Orthorhombic TbPtC2 from first principles

TbPtC2 was modelled from TbNiC2 (Amm2) by replacing Ni by Pt.

Method
We optimised the atoms and lattice with plane-wave PBEsol in our DFT code, keeping the symmetry. We then ran PBEsol+U (VASP; U = 6 eV on Tb f) on the result. For comparison we relaxed it with the machine-learned potential SevenNet-0.

Computing times, on virtual CPUs of a shared AMD EPYC server
Method | k-points | One run
PBEsol (our DFT code) | 11×11×11 | 2.1 min on 2 CPUs
PBEsol+U (VASP) | 11×11×11 | not given
r2SCAN (our DFT code) | 11×11×11 | 77 s on 4 CPUs
MS-B86bl (VASP) | 11×11×11 | not given
SevenNet-0 | n/a | under 1 s on 1 CPU
One run is the wall time to compute the 4-atom cell from scratch, at fixed geometry with those k-points, plus any analysis of its bands, orbitals and charges, which differs between methods.

The formation energy's elemental references include diamond-cubic C. PBEsol: Without U the 4f levels lie too near the Fermi level. PBEsol+U: An open 4f shell can settle in one of several states. The Fermi velocity is from interpolated bands, which at times puts it 10 to 20% too low. The density of states is a broadened average over interpolated bands, and can be 20% or more from the value at the Fermi level itself. Bulk TbPtC2 was computed with parallel spins. At its relaxed geometry under PBEsol, the lower of two antiparallel starts ends within 15 meV per magnetic atom, so the true order is left open.

Structure
The crystal is orthorhombic (Amm2). Its primitive cell in POSCAR format:
TbPtC2
1.0
3.5934 0 0
0 2.3461 3.2154
0 -2.3461 3.2154
C Pt Tb
2 1 1
Direct
0.5 0.1539 0.4465
0.5 0.4465 0.1539
0.5 0.6108 0.6108
0 0.9999 0.9999

Properties
Formation energy (eV/atom): PBEsol gives −0.298, SevenNet-0 gives −0.348
Spin moment per atom (μB): PBEsol gives 1.44, PBEsol+U gives 1.54
Volume per atom (Å³): PBEsol gives 13.55, SevenNet-0 gives 13.94
Bulk modulus (GPa): SevenNet-0 gives 144
Density of states at E_F (states/eV per atom): PBEsol gives 1.90, PBEsol+U gives 0.31
Mean Fermi velocity (10⁵ m/s): PBEsol gives 0.7, PBEsol+U gives 3.8

It has no band gap in PBEsol, and the states at the Fermi level are mainly Tb f. The hybrid HSE06 in our DFT code has no result, as its electronic state failed the program's own checks.

Stability
At 0 K, SevenNet-0 finds a vibration that is very soft or unstable.